Relaxed structures: Hf6CN5

Films of Hf6CN5 with (010) faces were cut to different thicknesses. Each has the bulk's composition, and bare surfaces. The in-plane lattice was held at the bulk's, and all atoms relaxed.

Hf6CN5 (Cmmm), relaxed in PBEsol:
{"group": "Cmmm", "cell": {"a": 4.517, "b": 13.576, "c": 4.518}, "sites": [["C", "2d", 0, 0, 0.5], ["Hf", "2a", 0, 0, 0], ["Hf", "2c", 0, 0.5, 0.5], ["Hf", "4i", 0, 0.3352, 0], ["Hf", "4j", 0, 0.1645, 0.5], ["N", "2b", 0, 0.5, 0], ["N", "4i", 0, 0.1688, 0], ["N", "4j", 0, 0.3321, 0.5]]}

The (010) surface of Hf6CN5 (Cmmm), 6.8 Å film, relaxed in r2SCAN:
12
Lattice="4.5408 0 0 0 4.5408 0 0 0 17.5858" pbc="T T F"
N 2.27 0 6.436
N 0 2.27 6.436
Hf 2.27 2.27 6.629
Hf 0 0 6.667
N 0 0 8.793
Hf 2.27 0 8.793
Hf 0 2.27 8.793
C 2.27 2.27 8.793
Hf 0 0 10.919
Hf 2.27 2.27 10.957
N 2.27 0 11.15
N 0 2.27 11.15

The (010) surface of Hf6CN5 (Cmmm), 6.8 Å film, relaxed in PBEsol:
12
Lattice="4.5177 0 0 0 4.5171 0 0 0 17.5858" pbc="T T F"
N 2.259 0 6.45
N 0 2.259 6.45
Hf 2.259 2.259 6.637
Hf 0 0 6.677
N 0 0 8.793
Hf 2.259 0 8.793
Hf 0 2.259 8.793
C 2.259 2.259 8.793
Hf 0 0 10.909
Hf 2.259 2.259 10.949
N 2.259 0 11.136
N 0 2.259 11.136

The (010) surface of Hf6CN5 (Cmmm), 13.6 Å film, relaxed in r2SCAN:
24
Lattice="4.5409 0 0 0 4.5407 0 0 0 24.3738" pbc="T T F"
N 2.27 0 6.432
N 0 2.27 6.438
Hf 0 0 6.628
Hf 2.27 2.27 6.592
N 0 0 8.742
C 2.27 2.27 8.736
Hf 2.27 0 8.79
Hf 0 2.27 8.794
Hf 0 0 10.989
Hf 2.27 2.27 10.989
N 2.27 0 11.099
N 0 2.27 11.114
N 0 0 13.26
N 2.27 2.27 13.275
Hf 2.27 0 13.385
Hf 0 2.27 13.385
Hf 0 0 15.58
C 2.27 0 15.638
N 0 2.27 15.632
Hf 2.27 2.27 15.584
Hf 0 2.27 17.745
Hf 2.27 0 17.782
N 0 0 17.936
N 2.27 2.27 17.942

The (010) surface of Hf6CN5 (Cmmm), 13.6 Å film, relaxed in PBEsol:
24
Lattice="4.5177 0 0 0 4.5171 0 0 0 24.3738" pbc="T T F"
N 2.259 0 6.472
N 0 2.259 6.478
Hf 2.259 2.259 6.624
Hf 0 0 6.663
N 0 0 8.772
Hf 2.259 0 8.814
Hf 0 2.259 8.818
C 2.259 2.259 8.763
Hf 0 0 11.011
Hf 2.259 2.259 11.013
N 2.259 0 11.094
N 0 2.259 11.109
N 0 0 13.265
N 2.259 2.259 13.28
Hf 2.259 0 13.361
Hf 0 2.259 13.363
Hf 0 0 15.556
C 2.259 0 15.611
N 0 2.259 15.602
Hf 2.259 2.259 15.56
Hf 2.259 0 17.75
Hf 0 2.259 17.711
N 0 0 17.896
N 2.259 2.259 17.901

The (010) surface of Hf6CN5 (Cmmm), 20.4 Å film, relaxed in r2SCAN:
36
Lattice="4.5409 0 0 0 4.5407 0 0 0 31.1618" pbc="T T F"
N 2.27 0 6.416
N 0 2.27 6.42
Hf 0 0 6.611
Hf 2.27 2.27 6.575
N 0 0 8.724
C 2.27 2.27 8.715
Hf 2.27 0 8.772
Hf 0 2.27 8.778
Hf 0 0 10.97
Hf 2.27 2.27 10.971
N 2.27 0 11.069
N 0 2.27 11.087
N 0 0 13.256
Hf 2.27 0 13.347
Hf 0 2.27 13.337
N 2.27 2.27 13.273
Hf 0 0 15.581
C 2.27 0 15.581
N 0 2.27 15.581
Hf 2.27 2.27 15.581
Hf 2.27 0 17.815
Hf 0 2.27 17.824
N 0 0 17.905
N 2.27 2.27 17.888
N 2.27 0 20.093
N 0 2.27 20.075
Hf 0 0 20.191
Hf 2.27 2.27 20.191
N 0 0 22.438
Hf 2.27 0 22.39
Hf 0 2.27 22.383
C 2.27 2.27 22.446
Hf 0 0 24.551
Hf 2.27 2.27 24.587
N 2.27 0 24.746
N 0 2.27 24.742

The (010) surface of Hf6CN5 (Cmmm), 20.4 Å film, relaxed in PBEsol:
36
Lattice="4.5177 0 0 0 4.5171 0 0 0 31.1618" pbc="T T F"
N 2.259 0 6.475
N 0 2.259 6.48
Hf 2.259 2.259 6.627
Hf 0 0 6.667
N 0 0 8.774
Hf 2.259 0 8.819
Hf 0 2.259 8.825
C 2.259 2.259 8.763
Hf 0 0 11.013
Hf 2.259 2.259 11.018
N 2.259 0 11.088
N 0 2.259 11.105
N 0 0 13.281
Hf 2.259 0 13.348
Hf 0 2.259 13.342
N 2.259 2.259 13.299
Hf 0 0 15.581
C 2.259 0 15.581
N 0 2.259 15.581
Hf 2.259 2.259 15.581
Hf 2.259 0 17.814
Hf 0 2.259 17.82
N 0 0 17.88
N 2.259 2.259 17.863
Hf 0 0 20.149
N 2.259 0 20.073
N 0 2.259 20.057
Hf 2.259 2.259 20.144
Hf 2.259 0 22.343
Hf 0 2.259 22.337
N 0 0 22.388
C 2.259 2.259 22.399
Hf 0 0 24.495
Hf 2.259 2.259 24.535
N 2.259 0 24.686
N 0 2.259 24.682
